Crystal record: ZrNi4P2 (P42/mnm)

The starting structure is Materials Project mp-505598.

VASP relaxed the atoms and the lattice in PBE, with PBE PAW potentials (P, Ni_pv, Zr_sv), a 520 eV cutoff, Gaussian smearing of 0.1 eV and 4×4×8 k-points along the computed cell's own vectors. The spins are collinear and spin–orbit coupling is left out, so no moment has an orbital part. An atom's moment is the part within a sphere round it, so the atoms' moments needn't add up to the cell's.

Computing times, on virtual CPUs of a shared server
Method | k-points | Work | Runs | Total CPU time
PBE (VASP) | 4×4×8 | 1 cell of 14 atoms, relaxed | 5 | 6 h
A total includes any relaxation, mostly from another method's geometry, and further runs for band edges, spin states, other properties or references, whose cells and meshes can differ.

The PBE formation energy is against the pure elements, each relaxed by the same method, and has no fitted corrections. In a test on known compounds, such values lay typically 0.05 eV per atom from measured enthalpies, and over 0.18 in one case of ten. It doesn't show whether the crystal is stable against other compounds.

The crystal is tetragonal (P42/mnm). Its 14-atom cell in POSCAR format:
ZrNi4P2
1.0
6.9276 0 0
0 6.9276 0
0 0 3.5764
P Ni Zr
4 8 2
Direct
0.2197 0.7803 0
0.7197 0.7197 0.5
0.2803 0.2803 0.5
0.7803 0.2197 0
0.0841 0.3339 0
0.1661 0.5841 0.5
0.8339 0.4159 0.5
0.9159 0.6661 0
0.5841 0.1661 0.5
0.4159 0.8339 0.5
0.3339 0.0841 0
0.6661 0.9159 0
0 0 0.5
0.5 0.5 0

Spin moments in μB, in the same order of atoms:
PBE: 0.00 0.00 0.00 0.00 0.00 0.00 0.00 0.00 0.00 0.00 0.00 0.00 0.00 0.00

Property | Method and value
Net spin moment of the 14-atom cell | PBE gives 0.00 μB
Formation energy | PBE gives −0.820 eV/atom
Volume | PBE gives 12.26 Å³ per atom

In PBE the state given has no atom with a moment of 0.1 μB or more, and no gap or one of under 0.1 eV. Its spins started with sizes of 1.5 μB on Ni. The crystal was first relaxed from a start with parallel spins, and two other patterns of signs were then tried at that geometry. Both ended with much the same moments as the first. An order that wasn't tried may lie lower. The relaxation kept the symmetry of the atoms and their starting spins. Any distortions of under 0.02 Å were then averaged out.